Relaxed structures: Ru2Ge

In Ru2Ge at 4.5 GPa, every Ru atom was replaced by Co, Pd or Pt. Each began in the structure of Ru2Ge, and the atoms and the lattice relaxed at 4.5 GPa within its symmetry.

Co2Ge (P63/mmc), at 4.5 GPa, relaxed in PBEsol (Quantum ESPRESSO):
{"group": "P6_3/mmc", "cell": {"a": 3.921, "c": 4.888}, "sites": [["Co", "2a", 0, 0, 0], ["Co", "2d", "1/3", "2/3", 0.75], ["Ge", "2c", "1/3", "2/3", 0.25]]}

Pt2Ge (P63/mmc), at 4.5 GPa, relaxed in r2SCAN (VASP):
{"group": "P6_3/mmc", "cell": {"a": 4.172, "c": 6.092}, "sites": [["Ge", "2c", "1/3", "2/3", 0.25], ["Pt", "2a", 0, 0, 0], ["Pt", "2d", "1/3", "2/3", 0.75]]}
